Relaxed structures: W4S5Se3

The amount of V in W4S5Se3 was varied, by putting it in place of one W atom (site 3 of 4) in cells of 24 and 12 atoms. In each cell the atoms and the lattice relaxed.

W4S5Se3 (Pm), relaxed in r2SCAN+D3(BJ) (VASP):
{"group": "Pm", "cell": {"a": 5.567, "b": 3.217, "c": 12.716, "beta": 90.43}, "sites": [["S", "1a", 0.8334, 0, 0.6234], ["S", "1a", 0.838, 0, 0.8673], ["S", "1b", 0.3349, 0.5, 0.626], ["S", "1b", 0.6626, 0.5, 0.1298], ["S", "1b", 0.6661, 0.5, 0.3742], ["Se", "1a", 0.1603, 0, 0.1194], ["Se", "1a", 0.1656, 0, 0.3846], ["Se", "1b", 0.3391, 0.5, 0.8799], ["W", "1a", 0.1666, 0, 0.7458], ["W", "1a", 0.8247, 0, 0.2521], ["W", "1b", 0.3361, 0.5, 0.2519], ["W", "1b", 0.6726, 0.5, 0.7458]]}

W4S5Se3 (Pm), relaxed in PBE+D3(BJ) (VASP):
{"group": "Pm", "cell": {"a": 5.538, "b": 3.201, "c": 12.444, "beta": 90.45}, "sites": [["S", "1a", 0.8334, 0, 0.6196], ["S", "1a", 0.8384, 0, 0.8712], ["S", "1b", 0.3352, 0.5, 0.6223], ["S", "1b", 0.6623, 0.5, 0.1258], ["S", "1b", 0.6659, 0.5, 0.3779], ["Se", "1a", 0.1595, 0, 0.1148], ["Se", "1a", 0.1655, 0, 0.389], ["Se", "1b", 0.3398, 0.5, 0.8843], ["W", "1a", 0.1669, 0, 0.7457], ["W", "1a", 0.8244, 0, 0.252], ["W", "1b", 0.3356, 0.5, 0.2517], ["W", "1b", 0.673, 0.5, 0.7457]]}

V substituting for W (site 3 of 4) in W4S5Se3 (Pm), 12.5% V, spin-polarized, relaxed in r2SCAN+D3(BJ) (VASP):
24
Lattice="-5.5766 3.2222 0.0239 5.5766 3.2222 -0.0239 0.0574 3.2222 -12.5803" pbc="T T T"
Se -4.638 6.444 -11.066
Se 0.909 6.444 -11.052
S -1.817 4.86 -10.926
S -1.817 8.029 -10.926
W -0.948 3.222 -9.405
W -3.646 4.84 -9.396
W 1.931 4.827 -9.42
V -0.95 6.444 -9.406
S 3.769 4.806 -7.906
S -1.807 4.86 -7.882
Se 0.927 6.444 -7.778
Se 0.957 3.222 -7.739
S -0.91 3.222 -4.748
S -3.689 4.832 -4.701
S 1.888 4.835 -4.725
S -0.908 6.444 -4.746
W 0.944 3.222 -3.203
W -1.81 4.833 -3.191
W 3.766 4.833 -3.215
W 0.944 6.444 -3.2
S -0.893 3.222 -1.653
S 4.683 3.222 -1.675
Se 1.901 1.613 -1.502
Se 1.901 4.832 -1.502

V substituting for W (site 3 of 4) in W4S5Se3 (Pm), 12.5% V, spin-polarized, relaxed in PBE+D3(BJ) (VASP):
24
Lattice="-5.5443 3.204 0.0257 5.5443 3.204 -0.0257 0.0622 3.204 -12.3202" pbc="T T T"
Se -4.61 6.408 -10.892
Se 0.899 6.408 -10.879
S -1.803 4.836 -10.745
S -1.803 7.98 -10.745
W -0.936 3.204 -9.212
W -3.626 4.811 -9.202
W 1.918 4.801 -9.228
V -0.94 6.408 -9.212
S -1.793 4.836 -7.676
S 3.752 4.776 -7.702
Se 0.919 6.408 -7.565
Se 0.955 3.204 -7.525
S -0.903 3.204 -4.696
S 1.88 4.808 -4.675
S -0.901 6.408 -4.693
S -3.664 4.804 -4.649
W 3.748 4.806 -3.15
W 0.942 3.204 -3.138
W -1.797 4.806 -3.125
W 0.942 6.408 -3.135
S -0.884 3.204 -1.571
S 4.659 3.204 -1.595
Se 1.896 1.605 -1.417
Se 1.896 4.803 -1.417

V substituting for W (site 3 of 4) in W4S5Se3 (Pm), 25% V, relaxed in r2SCAN+D3(BJ) (VASP):
12
Lattice="0 -3.2182 0 -5.5798 0 0.0245 0.059 0 -12.526" pbc="T T T"
Se -4.67 0 -10.973
S -1.792 -1.609 -10.879
W -3.601 -1.609 -9.357
V -0.985 0 -9.367
S -1.78 -1.609 -7.853
Se -4.653 0 -7.729
S -3.696 -1.609 -4.686
S -0.914 0 -4.731
W -1.816 -1.609 -3.175
W -4.64 0 -3.161
S -0.898 0 -1.637
Se -3.682 -1.609 -1.461

V substituting for W (site 3 of 4) in W4S5Se3 (Pm), 25% V, relaxed in PBE+D3(BJ) (VASP):
12
Lattice="0 -3.1987 0 -5.5453 0 0.0274 0.0664 0 -12.2676" pbc="T T T"
Se -4.641 0 -10.8
S -1.774 -1.599 -10.695
W -3.583 -1.599 -9.163
V -0.963 0 -9.174
S -1.761 -1.599 -7.651
Se -4.62 0 -7.513
S -0.908 0 -4.68
S -3.67 -1.599 -4.634
W -1.803 -1.599 -3.109
W -4.608 0 -3.094
S -0.889 0 -1.554
Se -3.654 -1.599 -1.373
